Relaxed structures: ZrTiGe2Si2

In ZrTiGe2Si2, every Zr atom was replaced by Nb, Hf or Ta. Each began in the structure of ZrTiGe2Si2, and the atoms and the lattice relaxed within its symmetry.

TaTiGe2Si2 (F222), held on the lattice of ZrTiGe2Si2, relaxed in PBE:
{"group": "F222", "cell": {"a": 5.081, "b": 8.679, "c": 8.918}, "sites": [["Ge", "8i", 0.25, 0.0869, 0.25], ["Si", "8f", 0, 0.1559, 0], ["Ta", "4d", 0.25, 0.25, 0.75], ["Ti", "4b", 0, 0, 0.5]]}
